Relaxed structures: Fe3NiP4

A uniaxial stress strained Fe3NiP4 along [100]. Positive strain is tensile. Indices refer to the conventional cell of the ordered crystal (Pm). The atoms and the rest of the lattice relaxed, so that the only stress is the imposed one.

Fe3NiP4 (Pm), relaxed in PBEsol (VASP):
{"group": "Pm", "cell": {"a": 4.987, "b": 3.211, "c": 5.573, "beta": 90.3}, "sites": [["Fe", "1a", 0.4975, 0, 0.2977], ["Fe", "1a", 0.9964, 0, 0.1996], ["Fe", "1b", 0.0002, 0.5, 0.8], ["Ni", "1b", 0.5018, 0.5, 0.6975], ["P", "1a", 0.3, 0, 0.9257], ["P", "1a", 0.8201, 0, 0.5738], ["P", "1b", 0.1847, 0.5, 0.4181], ["P", "1b", 0.6993, 0.5, 0.0878]]}

Fe3NiP4 (Pm), relaxed in revTPSS (VASP):
{"group": "Pm", "cell": {"a": 4.995, "b": 3.204, "c": 5.568, "beta": 90.24}, "sites": [["Fe", "1a", 0.4966, 0, 0.2989], ["Fe", "1a", 0.9957, 0, 0.1987], ["Fe", "1b", 0.0014, 0.5, 0.8013], ["Ni", "1b", 0.5031, 0.5, 0.6956], ["P", "1a", 0.3022, 0, 0.9262], ["P", "1a", 0.8215, 0, 0.5735], ["P", "1b", 0.1822, 0.5, 0.4189], ["P", "1b", 0.6973, 0.5, 0.0869]]}

Fe3NiP4 (Pm), relaxed in optB88-vdW (CP2K):
{"group": "Pm", "cell": {"a": 5.071, "b": 3.28, "c": 5.665, "beta": 90.3}, "sites": [["Fe", "1a", 0, 0, 0.2016], ["Fe", "1a", 0.5012, 0, 0.2939], ["Fe", "1b", 0.9969, 0.5, 0.7998], ["Ni", "1b", 0.4981, 0.5, 0.6982], ["P", "1a", 0.2953, 0, 0.9245], ["P", "1a", 0.8153, 0, 0.5759], ["P", "1b", 0.1886, 0.5, 0.4167], ["P", "1b", 0.7045, 0.5, 0.0894]]}

Fe3NiP4 (Pm), -1.5% uniaxial strain along [100], relaxed in PBEsol (VASP):
{"group": "Pm", "cell": {"a": 4.913, "b": 3.227, "c": 5.589, "beta": 90.29}, "sites": [["Fe", "1a", 0.4967, 0, 0.2976], ["Fe", "1a", 0.9959, 0, 0.1996], ["Fe", "1b", 0.0007, 0.5, 0.7999], ["Ni", "1b", 0.5023, 0.5, 0.6978], ["P", "1a", 0.3005, 0, 0.9252], ["P", "1a", 0.8203, 0, 0.5743], ["P", "1b", 0.1847, 0.5, 0.4175], ["P", "1b", 0.6989, 0.5, 0.0883]]}

Fe3NiP4 (Pm), -1.5% uniaxial strain along [100], relaxed in revTPSS (VASP):
{"group": "Pm", "cell": {"a": 4.921, "b": 3.219, "c": 5.583, "beta": 90.23}, "sites": [["Fe", "1a", 0.4959, 0, 0.2989], ["Fe", "1a", 0.9951, 0, 0.1986], ["Fe", "1b", 0.0018, 0.5, 0.8012], ["Ni", "1b", 0.5034, 0.5, 0.6959], ["P", "1a", 0.3029, 0, 0.9257], ["P", "1a", 0.8219, 0, 0.574], ["P", "1b", 0.1821, 0.5, 0.4182], ["P", "1b", 0.6968, 0.5, 0.0875]]}

Fe3NiP4 (Pm), -1.5% uniaxial strain along [100], relaxed in optB88-vdW (CP2K):
{"group": "Pm", "cell": {"a": 4.996, "b": 3.292, "c": 5.684, "beta": 90.28}, "sites": [["Fe", "1a", 0.5003, 0, 0.294], ["Fe", "1a", 0.9993, 0, 0.2016], ["Fe", "1b", 0.9974, 0.5, 0.7996], ["Ni", "1b", 0.4988, 0.5, 0.6984], ["P", "1a", 0.2958, 0, 0.9242], ["P", "1a", 0.8154, 0, 0.5761], ["P", "1b", 0.1888, 0.5, 0.4162], ["P", "1b", 0.7042, 0.5, 0.0898]]}

Fe3NiP4 (Pm), +1.5% uniaxial strain along [100], relaxed in PBEsol (VASP):
{"group": "Pm", "cell": {"a": 5.062, "b": 3.196, "c": 5.558, "beta": 90.32}, "sites": [["Fe", "1a", 0.4983, 0, 0.2977], ["Fe", "1a", 0.997, 0, 0.1996], ["Fe", "1b", 0.9998, 0.5, 0.8001], ["Ni", "1b", 0.5013, 0.5, 0.6972], ["P", "1a", 0.2994, 0, 0.9262], ["P", "1a", 0.8199, 0, 0.5732], ["P", "1b", 0.1848, 0.5, 0.4188], ["P", "1b", 0.6996, 0.5, 0.0872]]}

Fe3NiP4 (Pm), +1.5% uniaxial strain along [100], relaxed in revTPSS (VASP):
{"group": "Pm", "cell": {"a": 5.071, "b": 3.189, "c": 5.553, "beta": 90.26}, "sites": [["Fe", "1a", 0.4973, 0, 0.2989], ["Fe", "1a", 0.9962, 0, 0.1987], ["Fe", "1b", 0.0011, 0.5, 0.8014], ["Ni", "1b", 0.5026, 0.5, 0.6953], ["P", "1a", 0.3015, 0, 0.9268], ["P", "1a", 0.8211, 0, 0.573], ["P", "1b", 0.1825, 0.5, 0.4196], ["P", "1b", 0.6977, 0.5, 0.0863]]}

Fe3NiP4 (Pm), +1.5% uniaxial strain along [100], relaxed in optB88-vdW (CP2K):
{"group": "Pm", "cell": {"a": 5.148, "b": 3.267, "c": 5.646, "beta": 90.32}, "sites": [["Fe", "1a", 0.0009, 0, 0.2018], ["Fe", "1a", 0.5024, 0, 0.2938], ["Fe", "1b", 0.9963, 0.5, 0.8], ["Ni", "1b", 0.4972, 0.5, 0.6976], ["P", "1a", 0.2947, 0, 0.9248], ["P", "1a", 0.8151, 0, 0.5757], ["P", "1b", 0.1885, 0.5, 0.4172], ["P", "1b", 0.705, 0.5, 0.0891]]}

Fe3NiP4 (Pm), +3% uniaxial strain along [100], relaxed in PBEsol (VASP):
{"group": "Pm", "cell": {"a": 5.137, "b": 3.179, "c": 5.544, "beta": 90.34}, "sites": [["Fe", "1a", 0.4991, 0, 0.2978], ["Fe", "1a", 0.9976, 0, 0.1995], ["Fe", "1b", 0.9993, 0.5, 0.8004], ["Ni", "1b", 0.5007, 0.5, 0.6968], ["P", "1a", 0.2988, 0, 0.9267], ["P", "1a", 0.8195, 0, 0.5727], ["P", "1b", 0.1849, 0.5, 0.4196], ["P", "1b", 0.6999, 0.5, 0.0865]]}

Fe3NiP4 (Pm), +3% uniaxial strain along [100], relaxed in revTPSS (VASP):
{"group": "Pm", "cell": {"a": 5.146, "b": 3.173, "c": 5.54, "beta": 90.27}, "sites": [["Fe", "1a", 0.498, 0, 0.2989], ["Fe", "1a", 0.9966, 0, 0.1987], ["Fe", "1b", 0.0007, 0.5, 0.8016], ["Ni", "1b", 0.5022, 0.5, 0.695], ["P", "1a", 0.3008, 0, 0.9272], ["P", "1a", 0.8207, 0, 0.5724], ["P", "1b", 0.1828, 0.5, 0.4204], ["P", "1b", 0.6982, 0.5, 0.0856]]}

Fe3NiP4 (Pm), +3% uniaxial strain along [100], relaxed in optB88-vdW (CP2K):
{"group": "Pm", "cell": {"a": 5.224, "b": 3.255, "c": 5.628, "beta": 90.33}, "sites": [["Fe", "1a", 0.0016, 0, 0.2022], ["Fe", "1a", 0.5033, 0, 0.2934], ["Fe", "1b", 0.9958, 0.5, 0.8005], ["Ni", "1b", 0.4966, 0.5, 0.6966], ["P", "1a", 0.294, 0, 0.925], ["P", "1a", 0.8148, 0, 0.5756], ["P", "1b", 0.1884, 0.5, 0.4178], ["P", "1b", 0.7055, 0.5, 0.0889]]}

Fe3NiP4 (Pm), +3% uniaxial strain along [100], other dimensions held, relaxed in PBEsol (VASP):
{"group": "Pm", "cell": {"a": 5.137, "b": 3.211, "c": 5.573, "beta": 90.31}, "sites": [["Fe", "1a", 0.4998, 0, 0.2967], ["Fe", "1a", 0.9983, 0, 0.2002], ["Fe", "1b", 0.9987, 0.5, 0.8], ["Ni", "1b", 0.4998, 0.5, 0.6973], ["P", "1a", 0.2979, 0, 0.9262], ["P", "1a", 0.8192, 0, 0.5733], ["P", "1b", 0.1853, 0.5, 0.4188], ["P", "1b", 0.701, 0.5, 0.0875]]}

Fe3NiP4 (Pm), +3% uniaxial strain along [100], other dimensions held, relaxed in revTPSS (VASP):
{"group": "Pm", "cell": {"a": 5.146, "b": 3.204, "c": 5.568, "beta": 90.26}, "sites": [["Fe", "1a", 0.4987, 0, 0.2979], ["Fe", "1a", 0.9973, 0, 0.1993], ["Fe", "1b", 0.0001, 0.5, 0.8013], ["Ni", "1b", 0.5014, 0.5, 0.6953], ["P", "1a", 0.3, 0, 0.9267], ["P", "1a", 0.8203, 0, 0.5731], ["P", "1b", 0.183, 0.5, 0.4197], ["P", "1b", 0.6992, 0.5, 0.0867]]}

Fe3NiP4 (Pm), +3% uniaxial strain along [100], other dimensions held, relaxed in optB88-vdW (CP2K):
{"group": "Pm", "cell": {"a": 5.224, "b": 3.279, "c": 5.665, "beta": 90.31}, "sites": [["Fe", "1a", 0.0025, 0, 0.2028], ["Fe", "1a", 0.5041, 0, 0.2924], ["Fe", "1b", 0.995, 0.5, 0.8002], ["Ni", "1b", 0.4956, 0.5, 0.6969], ["P", "1a", 0.2931, 0, 0.9248], ["P", "1a", 0.8142, 0, 0.5759], ["P", "1b", 0.1891, 0.5, 0.4173], ["P", "1b", 0.7066, 0.5, 0.0896]]}
